Relaxed structures: Zr4GaPN2

Films of Zr4GaPN2 with (11-20) faces were cut to different thicknesses. Each has the bulk's composition, and bare surfaces. Indices refer to the conventional cell of the ordered crystal (P-6m2). The in-plane lattice was held at the bulk's, and all atoms relaxed.

Zr4GaPN2 (P-6m2), relaxed in PBEsol:
{"group": "P-6m2", "cell": {"a": 3.308, "c": 12.914}, "sites": [["Ga", "1e", "2/3", "1/3", 0], ["N", "2h", "1/3", "2/3", 0.2628], ["P", "1b", 0, 0, 0.5], ["Zr", "2g", 0, 0, 0.1705], ["Zr", "2i", "2/3", "1/3", 0.3617]]}

The (11-20) surface of Zr4GaPN2 (P-6m2), 5.0 Å film, relaxed in r2SCAN:
24
Lattice="12.9539 0 0 0 5.7932 0 0 0 16.3076" pbc="T T F"
P 6.477 1.179 6.148
Zr 4.634 3.037 6.55
Zr 8.32 3.037 6.55
Zr 2.392 0.85 6.638
Zr 10.562 0.85 6.638
N 3.439 4.822 6.654
N 9.515 4.822 6.654
Ga 0 2.378 6.764
Ga 0 0.014 8.154
Zr 4.869 0.122 8.154
Zr 8.085 0.122 8.154
N 3.528 2.027 8.154
N 9.426 2.027 8.154
Zr 2.157 3.904 8.154
P 6.477 3.86 8.154
Zr 10.797 3.904 8.154
Ga 0 2.378 9.544
Zr 2.392 0.85 9.67
Zr 10.562 0.85 9.67
N 3.439 4.822 9.653
N 9.515 4.822 9.653
Zr 4.634 3.037 9.758
Zr 8.32 3.037 9.758
P 6.477 1.179 10.159

The (11-20) surface of Zr4GaPN2 (P-6m2), 5.0 Å film, relaxed in PBEsol:
24
Lattice="12.9137 0 0 0 5.7289 0 0 0 16.3076" pbc="T T F"
P 6.457 1.164 6.2
Zr 4.616 2.994 6.571
Zr 8.298 2.994 6.571
Zr 2.374 0.843 6.651
Zr 10.54 0.843 6.651
N 3.428 4.776 6.654
N 9.485 4.776 6.654
Ga 0 2.397 6.771
Ga 0 0.002 8.154
Zr 4.84 0.116 8.154
Zr 8.074 0.116 8.154
N 3.504 1.989 8.154
N 9.41 1.989 8.154
P 6.457 3.801 8.154
Zr 2.172 3.852 8.154
Zr 10.742 3.852 8.154
Ga 0 2.397 9.537
Zr 2.374 0.843 9.657
Zr 10.54 0.843 9.657
Zr 4.616 2.994 9.737
Zr 8.298 2.994 9.737
N 3.428 4.776 9.654
N 9.485 4.776 9.654
P 6.457 1.164 10.108

The (11-20) surface of Zr4GaPN2 (P-6m2), 6.6 Å film, relaxed in r2SCAN:
32
Lattice="12.9539 0 0 0 5.7932 0 0 0 17.9614" pbc="T T F"
P 6.477 1.221 6.196
Zr 4.59 3.025 6.532
Zr 8.364 3.025 6.532
Zr 2.32 0.822 6.575
Zr 10.634 0.822 6.575
N 3.406 4.821 6.666
N 9.547 4.821 6.666
Ga 0 2.339 7.367
Ga 0 5.641 7.88
Zr 4.783 0.095 8.102
Zr 8.171 0.095 8.102
N 3.512 2.014 8.095
N 9.442 2.014 8.095
P 6.477 3.874 8.059
Zr 2.204 3.927 8.258
Zr 10.749 3.927 8.258
Zr 2.204 1.031 9.704
Zr 10.749 1.031 9.704
P 6.477 0.977 9.902
Zr 4.783 2.991 9.86
Zr 8.171 2.991 9.86
N 3.512 4.911 9.866
N 9.442 4.911 9.866
Ga 0 2.744 10.081
Ga 0 5.235 10.594
N 3.406 1.925 11.296
N 9.547 1.925 11.296
Zr 4.59 0.129 11.429
Zr 8.364 0.129 11.429
Zr 2.32 3.718 11.386
Zr 10.634 3.718 11.386
P 6.477 4.117 11.766

The (11-20) surface of Zr4GaPN2 (P-6m2), 6.6 Å film, relaxed in PBEsol:
32
Lattice="12.9137 0 0 0 5.7289 0 0 0 17.9614" pbc="T T F"
P 6.457 1.202 6.282
Zr 2.32 0.826 6.6
Zr 10.594 0.826 6.6
Zr 4.586 2.998 6.572
Zr 8.328 2.998 6.572
N 3.381 4.769 6.671
N 9.532 4.769 6.671
Ga 0 2.326 7.373
Ga 0 5.566 7.878
Zr 4.752 0.089 8.121
Zr 8.161 0.089 8.121
N 3.48 1.986 8.107
N 9.434 1.986 8.107
P 6.457 3.83 8.077
Zr 2.204 3.877 8.26
Zr 10.709 3.877 8.26
Zr 2.204 1.012 9.701
Zr 10.709 1.012 9.701
Zr 4.752 2.953 9.84
Zr 8.161 2.953 9.84
P 6.457 0.966 9.885
N 3.48 4.85 9.855
N 9.434 4.85 9.855
Ga 0 2.701 10.084
Ga 0 5.191 10.589
N 3.381 1.905 11.29
N 9.532 1.905 11.29
Zr 4.586 0.134 11.39
Zr 8.328 0.134 11.39
Zr 2.32 3.69 11.362
Zr 10.594 3.69 11.362
P 6.457 4.066 11.679

The (11-20) surface of Zr4GaPN2 (P-6m2), 8.3 Å film, relaxed in r2SCAN:
40
Lattice="12.9539 0 0 0 5.7932 0 0 0 19.6152" pbc="T T F"
P 6.477 1.181 6.157
Zr 4.61 2.999 6.504
Zr 8.344 2.999 6.504
Zr 2.279 0.822 6.63
Zr 10.674 0.822 6.63
N 3.437 4.825 6.635
N 9.517 4.825 6.635
Ga 0 2.37 7.228
Zr 4.805 0.081 8.031
Zr 8.149 0.081 8.031
P 6.477 3.839 8.04
Ga 0 5.64 8.012
N 3.472 1.957 8.105
N 9.482 1.957 8.105
Zr 2.245 3.879 8.154
Zr 10.709 3.879 8.154
Zr 2.215 0.979 9.808
P 6.477 1.007 9.808
Zr 10.739 0.979 9.808
Zr 4.7 2.922 9.808
Zr 8.254 2.922 9.808
Ga 0 3.329 9.808
N 3.478 4.879 9.808
N 9.476 4.879 9.808
N 3.472 1.957 11.51
N 9.482 1.957 11.51
Zr 2.245 3.879 11.461
Zr 10.709 3.879 11.461
Zr 4.805 0.081 11.584
Zr 8.149 0.081 11.584
P 6.477 3.839 11.575
Ga 0 5.64 11.604
Ga 0 2.37 12.387
Zr 2.279 0.822 12.985
Zr 10.674 0.822 12.985
N 3.437 4.825 12.98
N 9.517 4.825 12.98
Zr 4.61 2.999 13.111
Zr 8.344 2.999 13.111
P 6.477 1.181 13.459

The (11-20) surface of Zr4GaPN2 (P-6m2), 8.3 Å film, relaxed in PBEsol:
40
Lattice="12.9137 0 0 0 5.7289 0 0 0 19.6152" pbc="T T F"
P 6.457 1.176 6.243
Zr 4.594 2.968 6.555
Zr 8.32 2.968 6.555
N 3.416 4.775 6.646
N 9.498 4.775 6.646
Zr 2.271 0.812 6.652
Zr 10.642 0.812 6.652
Ga 0 2.394 7.186
Ga 0 5.591 8.048
Zr 4.77 0.073 8.074
Zr 8.144 0.073 8.074
N 3.447 1.93 8.118
N 9.467 1.93 8.118
P 6.457 3.788 8.076
Zr 2.24 3.834 8.176
Zr 10.674 3.834 8.176
Zr 2.22 0.975 9.808
P 6.457 0.999 9.808
Zr 10.694 0.975 9.808
Zr 4.671 2.886 9.808
Zr 8.243 2.886 9.808
Ga 0 3.195 9.808
N 3.454 4.823 9.808
N 9.46 4.823 9.808
Zr 2.24 3.834 11.44
Zr 10.674 3.834 11.44
Zr 4.77 0.073 11.541
Zr 8.144 0.073 11.541
N 3.447 1.93 11.497
N 9.467 1.93 11.497
P 6.457 3.788 11.539
Ga 0 5.591 11.567
Ga 0 2.394 12.429
Zr 2.271 0.812 12.963
Zr 10.642 0.812 12.963
N 3.416 4.775 12.969
N 9.498 4.775 12.969
Zr 4.594 2.968 13.06
Zr 8.32 2.968 13.06
P 6.457 1.176 13.372
